Hf3SnH (Pm-3m)

Hf3SnH was derived from Ti3SnH (Pm-3m) by replacing Ti by Hf.

Our DFT code relaxed the cell in r2SCAN, with our DFT code's soft PAW datasets, plane waves to 500 eV, Gaussian smearing of 0.1 eV. A copy was also relaxed with the hybrid HSE06 (our DFT code).

Computing times, on virtual CPUs of a shared AMD EPYC server
Method | k-points | One run
r2SCAN (our DFT code) | 8×8×8 | 26 s on 1 CPU
r2SCAN (VASP) | 8×8×8 | not given
r2SCAN+SOC (our DFT code) | 8×8×8 | 34 s on 1 CPU
HSE06 (our DFT code) | 7×7×7 | 23 s on 4 CPUs
One run is the wall time to compute the 5-atom cell from scratch, at fixed geometry with those k-points, plus any analysis of its bands, orbitals and charges, which differs between methods.

The plasma energy is the unscreened one, from the bands' slopes on the Fermi surface, which was sampled on a fine grid of its own, and not on the k-mesh. It is not the plasmon's energy, which is shifted by transitions between bands. Among metals that have been measured, Drude fits to optical data mostly come within 10% of such values for simple and noble metals. They are up to about 40% lower for transition metals and their compounds, and lower still for strongly correlated ones. Spin-orbit coupling can matter with Hf: in tests on metals with 5d elements, it lowered the plasma energy by 5% typically and 17% at most. The product ρλ of resistivity and mean free path follows from the Fermi surface alone, which was sampled on a fine grid of its own, and not on the k-mesh. It assumes one mean free path λ for all electrons, and gives neither ρ nor λ by itself. The smaller it is, the less resistivity a thin film's or wire's surfaces add. As a guide to real films it is rough: among metals that have been measured, fits to resistivity against thickness match it for some, and are larger for most, at times tenfold. Spin-orbit coupling can matter with Hf: in tests on W and Pt, it raised ρλ by 10 to 25%. HSE06 tends to make a metal's bands too wide and its moments too large, so a GGA is often nearer to measurement.

Cubic, Pm-3m (No. 221), with a = 4.425 Å
H 1b (1/2, 1/2, 1/2)
Hf 3c (0, 1/2, 1/2)
Sn 1a (0, 0, 0)

Property | Method and value
Formation energy (eV/atom) | r2SCAN gives −0.343, HSE06 gives −0.336
Volume per atom (Å³) | r2SCAN gives 17.33, HSE06 gives 17.49
Drude plasma energy (mean over directions), in eV | r2SCAN gives 3.42
Resistivity times mean free path, ρλ (mean over directions), in 10⁻¹⁶ Ω m² | r2SCAN gives 13.8

It has no band gap in r2SCAN, and the states at the Fermi level are mainly Hf d. It has none in HSE06 either.

At 0 K, PBEsol in our DFT code finds no imaginary vibration in a supercell of 135 atoms.